Trigonal In5SbAlP7 from first principles

In5SbAlP7 was modelled from In5GaAlP7 (R3m; itself made from InP by substitution) by replacing Ga by Sb.

Structure relaxed by r2SCAN in the program VASP. Also run on that structure: the hybrid HSE06 (VASP). Relaxed separately: PBEsol (VASP).

Computing times, on virtual CPUs of a shared Intel Xeon server
Method | k-points | One run
r2SCAN (VASP) | 9×9×9 | 5.4 min on 16 CPUs
PBEsol (VASP) | 9×9×9 | 3.4 min on 12 CPUs
HSE06 (VASP) | 4×4×4 | 56 min on 16 CPUs
One run is the wall time to compute the 14-atom cell from scratch, at fixed geometry with those k-points, plus any analysis of its bands, orbitals and charges, which differs between methods. Semilocal runs correct the energies, forces and stresses of HSE06 (VASP) for a coarse k-mesh, and a single run's time leaves them out.

A machine-learned potential finds that this structure, once disturbed, distorts and gains at least 42 meV per atom. Spin-orbit coupling is left out of the properties listed below, though the crystal holds Sb. The formation energy's elemental references include orthorhombic P. The HSE06 k-mesh is coarse, which can put its gap about 0.1 eV off.

The crystal is trigonal (R3m). Its primitive cell in fractional coordinates:
a, b, c = 4.129, 4.129, 24.526 Å; α, β, γ = 94.83°, 90°, 60°
Al 0.5735 0.8531 0.2796
P 0.9629 0.0741 0.1112
P 0.2491 0.5018 0.2527
P 0.541 0.9179 0.3769
P 0.8274 0.3453 0.5179
P 0.1039 0.7922 0.6883
P 0.3899 0.2201 0.8302
P 0.6765 0.6471 0.9706
Sb 0.1441 0.7117 0.5676
In 0.998 0.004 0.006
In 0.2844 0.4311 0.1467
In 0.8626 0.2748 0.4122
In 0.4251 0.1499 0.7248
In 0.7115 0.5769 0.8654

At 0 K, the machine-learned potential PET-MAD-S 1.6 finds a vibration that is very soft or unstable.

Property | Method and value
Band gap (eV) | r2SCAN gives 0.12, HSE06 gives 0.29, PBEsol gives 0.00
Formation energy (eV/atom) | r2SCAN gives −0.249, PBEsol gives −0.114
Volume per atom (Å³) | r2SCAN gives 25.74, PBEsol gives 25.39

The tight-binding model GFN1-xTB has no result, as it relaxes the crystal to another structure.